Relaxed structures: PtNiSi2

The amount of Pb in PtNiSi2 was varied, by putting it in place of one Pt atom in cells of 32 and 16 atoms. In each cell the atoms and the lattice relaxed.

Pb substituting for Pt in PtNiSi2 (P4mm), 12.5% Pb, relaxed in r2SCAN (VASP):
{"group": "I4mm", "cell": {"a": 9.426, "c": 9.809}, "sites": [["Ni", "8d", 0, 0.2493, 0.6657], ["Ni", "8d", 0, 0.2574, 0.1541], ["Pb", "2a", 0, 0, 0.3193], ["Pt", "2a", 0, 0, 0.8271], ["Pt", "4b", 0, 0.5, 0.3254], ["Pt", "8c", 0.2464, 0.2464, 0.3352], ["Si", "2a", 0, 0, 0.0652], ["Si", "2a", 0, 0, 0.59], ["Si", "4b", 0, 0.5, 0.0796], ["Si", "8c", 0.2473, 0.2473, 0.0862], ["Si", "8d", 0, 0.25, 0.9206], ["Si", "8d", 0, 0.2711, 0.4353]]}

Pb substituting for Pt in PtNiSi2 (P4mm), 12.5% Pb, relaxed in PBEsol (VASP):
{"group": "I4mm", "cell": {"a": 9.322, "c": 9.897}, "sites": [["Ni", "8d", 0, 0.2512, 0.6674], ["Ni", "8d", 0, 0.2563, 0.1528], ["Pb", "2a", 0, 0, 0.3158], ["Pt", "2a", 0, 0, 0.8236], ["Pt", "4b", 0, 0.5, 0.3261], ["Pt", "8c", 0.2444, 0.2444, 0.3346], ["Si", "2a", 0, 0, 0.0614], ["Si", "2a", 0, 0, 0.5876], ["Si", "4b", 0, 0.5, 0.0812], ["Si", "8c", 0.2476, 0.2476, 0.0865], ["Si", "8d", 0, 0.25, 0.9198], ["Si", "8d", 0, 0.2694, 0.4381]]}
